Relaxed structures: TiO2

Shear strain was applied to TiO2 between [001] and [010]. The strain is the decrease of the right angle between them, in hundredths of a radian. Only the atoms relaxed in the strained cells.

TiO2 (C2/m), +0.75% shear strain between [001] and [010], relaxed in r2SCAN (our DFT code):
{"group": "P-1", "cell": {"a": 3.734, "b": 6.369, "c": 6.56, "alpha": 106.1, "beta": 90.43, "gamma": 106.92}, "sites": [["O", "2i", 0.0567, 0.1167, 0.8705], ["O", "2i", 0.1346, 0.2661, 0.5037], ["O", "2i", 0.2645, 0.5279, 0.153], ["O", "2i", 0.3603, 0.7231, 0.7943], ["Ti", "2i", 0.1024, 0.2012, 0.2096], ["Ti", "2i", 0.1941, 0.3891, 0.7827]]}

TiO2 (C2/m), +0.75% shear strain between [001] and [010], relaxed in PBEsol (our DFT code):
{"group": "P-1", "cell": {"a": 3.73, "b": 6.356, "c": 6.533, "alpha": 106.07, "beta": 90.43, "gamma": 106.94}, "sites": [["O", "2i", 0.0565, 0.1166, 0.8699], ["O", "2i", 0.1353, 0.2675, 0.5034], ["O", "2i", 0.2643, 0.5276, 0.1518], ["O", "2i", 0.3604, 0.7235, 0.7949], ["Ti", "2i", 0.1029, 0.2019, 0.2085], ["Ti", "2i", 0.1946, 0.3901, 0.7836]]}

TiO2 (C2/m), +0.75% shear strain between [001] and [010], relaxed in LDA (CP2K):
{"group": "P-1", "cell": {"a": 3.695, "b": 6.308, "c": 6.476, "alpha": 106.08, "beta": 90.43, "gamma": 106.91}, "sites": [["O", "2i", 0.0565, 0.1169, 0.8711], ["O", "2i", 0.1346, 0.266, 0.5035], ["O", "2i", 0.2638, 0.5264, 0.1494], ["O", "2i", 0.3597, 0.7225, 0.7949], ["Ti", "2i", 0.1033, 0.2021, 0.2086], ["Ti", "2i", 0.1941, 0.3897, 0.7849]]}

TiO2 (C2/m), +1.5% shear strain between [001] and [010], relaxed in r2SCAN (our DFT code):
{"group": "P-1", "cell": {"a": 3.734, "b": 6.366, "c": 6.56, "alpha": 105.98, "beta": 90.86, "gamma": 106.8}, "sites": [["O", "2i", 0.0551, 0.1167, 0.8705], ["O", "2i", 0.1362, 0.2661, 0.5037], ["O", "2i", 0.265, 0.5279, 0.153], ["O", "2i", 0.359, 0.7231, 0.7943], ["Ti", "2i", 0.1042, 0.2012, 0.2096], ["Ti", "2i", 0.1937, 0.389, 0.7827]]}

TiO2 (C2/m), +1.5% shear strain between [001] and [010], relaxed in PBEsol (our DFT code):
{"group": "P-1", "cell": {"a": 3.73, "b": 6.352, "c": 6.533, "alpha": 105.95, "beta": 90.86, "gamma": 106.82}, "sites": [["O", "2i", 0.0548, 0.1165, 0.8699], ["O", "2i", 0.1368, 0.2675, 0.5034], ["O", "2i", 0.2648, 0.5276, 0.1518], ["O", "2i", 0.359, 0.7235, 0.7949], ["Ti", "2i", 0.1049, 0.2019, 0.2085], ["Ti", "2i", 0.1941, 0.3901, 0.7836]]}

TiO2 (C2/m), +1.5% shear strain between [001] and [010], relaxed in LDA (CP2K):
{"group": "P-1", "cell": {"a": 3.695, "b": 6.305, "c": 6.476, "alpha": 105.96, "beta": 90.86, "gamma": 106.79}, "sites": [["O", "2i", 0.0545, 0.1169, 0.8711], ["O", "2i", 0.1363, 0.266, 0.5035], ["O", "2i", 0.2645, 0.5263, 0.1494], ["O", "2i", 0.3582, 0.7225, 0.7949], ["Ti", "2i", 0.1055, 0.2022, 0.2086], ["Ti", "2i", 0.1934, 0.3896, 0.7849]]}

TiO2 (C2/m), +2.25% shear strain between [001] and [010], relaxed in r2SCAN (our DFT code):
{"group": "P-1", "cell": {"a": 3.734, "b": 6.362, "c": 6.56, "alpha": 105.86, "beta": 91.29, "gamma": 106.69}, "sites": [["O", "2i", 0.0534, 0.1167, 0.8704], ["O", "2i", 0.1377, 0.266, 0.5037], ["O", "2i", 0.2654, 0.5279, 0.153], ["O", "2i", 0.3577, 0.7231, 0.7943], ["Ti", "2i", 0.106, 0.2012, 0.2096], ["Ti", "2i", 0.1932, 0.389, 0.7826]]}

TiO2 (C2/m), +2.25% shear strain between [001] and [010], relaxed in LDA (CP2K):
{"group": "P-1", "cell": {"a": 3.696, "b": 6.301, "c": 6.476, "alpha": 105.84, "beta": 91.29, "gamma": 106.68}, "sites": [["O", "2i", 0.0525, 0.1169, 0.871], ["O", "2i", 0.1379, 0.2659, 0.5035], ["O", "2i", 0.2651, 0.5263, 0.1494], ["O", "2i", 0.3567, 0.7225, 0.7949], ["Ti", "2i", 0.1077, 0.2022, 0.2086], ["Ti", "2i", 0.1927, 0.3896, 0.7849]]}
